Relaxed structures: TiPN3

In TiPN3, one Ti atom in 6 was replaced by V, Fe or Sb. All runs used one cell of 30 atoms, in which the atoms and the lattice relaxed.

V substituting for Ti in TiPN3 (Amm2), 1 in 6, spin-polarized, relaxed in r2SCAN (VASP):
30
Lattice="5.6114 -2.654 -4.2471 -5.6114 2.654 -4.2471 5.6113 5.3078 0" pbc="T T T"
N 0 0 -6.895
N 2.817 -0.009 -6.921
N 2.794 5.317 -6.921
V 0 0 -4.968
Ti 2.749 -0.001 -4.922
Ti 5.59 0.006 -4.907
Ti 0.022 5.302 -4.907
Ti 2.862 5.309 -4.922
N 4.196 -1.303 -4.469
N -1.357 1.299 -4.471
N 1.361 1.296 -4.469
N 4.188 1.309 -4.486
N 7.013 1.309 -4.481
N -1.402 3.999 -4.481
N 1.423 3.999 -4.486
N 4.25 4.011 -4.469
N 6.969 4.009 -4.471
N 1.415 6.611 -4.469
P 4.213 2.647 -3.615
P 6.997 2.65 -3.612
P -4.194 2.652 -3.617
P -1.386 2.658 -3.612
P 1.399 2.66 -3.615
P 9.805 2.656 -3.617
N 5.606 2.639 -2.659
N 0.006 2.669 -2.659
N 2.806 2.654 -2.677
Ti 2.806 2.654 -0.668
N 1.397 1.356 -0.211
N 4.214 3.952 -0.211

V substituting for Ti in TiPN3 (Amm2), 1 in 6, spin-polarized, relaxed in PBEsol (VASP):
30
Lattice="5.5883 -2.6569 -4.2574 -5.5883 2.6569 -4.2574 5.5883 5.3138 0" pbc="T T T"
N 0 0 -6.9
N 2.807 -0.011 -6.93
N 2.781 5.324 -6.93
V 0 0 -4.977
Ti 2.738 -0.003 -4.942
Ti 5.565 0.008 -4.922
Ti 0.023 5.306 -4.922
Ti 2.851 5.316 -4.942
N 4.174 -1.3 -4.483
N -1.339 1.293 -4.485
N 1.344 1.289 -4.481
N 4.165 1.309 -4.504
N 6.985 1.308 -4.498
N -1.396 4.006 -4.498
N 1.424 4.005 -4.504
N 4.245 4.025 -4.481
N 6.927 4.021 -4.485
N 1.414 6.614 -4.483
P -4.178 2.655 -3.623
P -1.378 2.661 -3.619
P 1.393 2.663 -3.623
P 4.195 2.651 -3.623
P 6.967 2.653 -3.619
P 9.766 2.659 -3.623
N 5.582 2.639 -2.655
N 0.007 2.675 -2.655
N 2.794 2.657 -2.675
Ti 2.794 2.657 -0.675
N 1.389 1.365 -0.211
N 4.199 3.949 -0.211

Fe substituting for Ti in TiPN3 (Amm2), 1 in 6, spin-polarized, relaxed in r2SCAN (VASP):
30
Lattice="5.5977 -2.6432 -4.2665 -5.5977 2.6432 -4.2665 5.5983 5.2877 0" pbc="T T T"
N 2.798 -0.003 -6.966
N 2.801 5.291 -6.966
N 0 0 -6.943
Ti 2.75 -0.004 -4.974
Ti 2.848 5.291 -4.974
Ti 5.582 -0.006 -4.941
Ti 0.016 5.293 -4.941
Fe 0 0 -4.754
N 4.172 -1.296 -4.509
N -1.363 1.284 -4.481
N 1.36 1.285 -4.482
N 4.168 1.31 -4.518
N 6.996 1.313 -4.515
N -1.398 3.975 -4.515
N 1.431 3.977 -4.518
N 4.238 4.003 -4.482
N 6.961 4.004 -4.481
N 1.426 6.584 -4.509
P -4.226 2.64 -3.62
P -1.392 2.65 -3.627
P 4.206 2.635 -3.631
P 6.99 2.638 -3.627
P 9.824 2.647 -3.62
P 1.392 2.653 -3.631
N 2.799 2.644 -2.696
N 5.598 2.622 -2.678
N 0.001 2.665 -2.678
Ti 2.799 2.644 -0.684
N 1.391 1.345 -0.238
N 4.208 3.942 -0.238

Fe substituting for Ti in TiPN3 (Amm2), 1 in 6, spin-polarized, relaxed in PBEsol (VASP):
30
Lattice="5.5731 -2.6455 -4.2797 -5.5731 2.6455 -4.2797 5.5739 5.2928 0" pbc="T T T"
N 0 0 -6.955
N 2.784 -0.002 -6.979
N 2.79 5.295 -6.979
Ti 2.721 -0.003 -4.995
Ti 5.551 -0.007 -4.961
Ti 0.023 5.299 -4.961
Ti 2.853 5.295 -4.995
Fe 0 0 -4.79
N 4.149 -1.291 -4.526
N -1.35 1.283 -4.497
N 1.346 1.286 -4.501
N 4.145 1.302 -4.529
N 6.965 1.307 -4.529
N -1.391 3.986 -4.529
N 1.429 3.99 -4.529
N 4.228 4.007 -4.501
N 6.924 4.01 -4.497
N 1.425 6.584 -4.526
P -4.207 2.642 -3.634
P 4.188 2.635 -3.639
P 6.96 2.639 -3.636
P -1.386 2.654 -3.636
P 1.386 2.658 -3.639
P 9.781 2.651 -3.634
N 2.787 2.646 -2.694
N 5.573 2.622 -2.674
N 0.001 2.671 -2.674
Ti 2.787 2.646 -0.692
N 1.384 1.351 -0.244
N 4.19 3.942 -0.244

Sb substituting for Ti in TiPN3 (Amm2), 1 in 6, relaxed in r2SCAN (VASP):
30
Lattice="5.684 -2.68 -4.226 -5.684 2.68 -4.226 5.6833 5.3585 0" pbc="T T T"
N 2.859 -0.009 -6.892
N 2.824 5.368 -6.892
N 0 0 -6.834
Ti 2.97 -0.01 -4.908
Ti 5.727 -0.01 -4.899
Ti -0.044 5.369 -4.899
Ti 2.714 5.368 -4.908
Sb 0 0 -4.763
N -1.5 1.311 -4.458
N 1.505 1.307 -4.452
N 4.291 1.335 -4.47
N 7.105 1.332 -4.471
N -1.422 4.027 -4.471
N 1.392 4.024 -4.47
N 7.183 4.047 -4.458
N 4.179 4.052 -4.452
N 4.3 -1.339 -4.445
N 1.383 6.697 -4.445
P -4.255 2.685 -3.581
P -1.424 2.684 -3.613
P 1.426 2.679 -3.607
P 4.258 2.679 -3.607
P 7.107 2.675 -3.613
P 9.938 2.673 -3.581
N 0.002 2.636 -2.688
N 2.842 2.679 -2.67
N 5.682 2.723 -2.688
Ti 2.842 2.679 -0.66
N 1.428 1.362 -0.196
N 4.255 3.996 -0.196

Sb substituting for Ti in TiPN3 (Amm2), 1 in 6, relaxed in PBEsol (VASP):
30
Lattice="5.6723 -2.6833 -4.2349 -5.6723 2.6833 -4.2349 5.6722 5.3665 0" pbc="T T T"
N 2.849 -0.005 -6.899
N 2.823 5.371 -6.899
N 0 0 -6.846
Ti 2.97 -0.01 -4.926
Ti 5.716 -0.012 -4.915
Ti -0.044 5.378 -4.915
Ti 2.702 5.376 -4.926
Sb 0 0 -4.765
N 4.296 -1.336 -4.461
N -1.517 1.311 -4.469
N 1.522 1.305 -4.459
N 4.289 1.33 -4.48
N 7.091 1.325 -4.483
N -1.419 4.041 -4.483
N 1.383 4.036 -4.48
N 4.15 4.061 -4.459
N 7.189 4.056 -4.469
N 1.376 6.703 -4.461
P -4.25 2.69 -3.589
P -1.424 2.69 -3.619
P 1.424 2.685 -3.611
P 4.248 2.682 -3.611
P 7.097 2.677 -3.619
P 9.922 2.677 -3.589
N -0.001 2.635 -2.687
N 2.836 2.683 -2.663
N 5.673 2.731 -2.687
Ti 2.836 2.683 -0.665
N 1.427 1.37 -0.203
N 4.245 3.996 -0.203
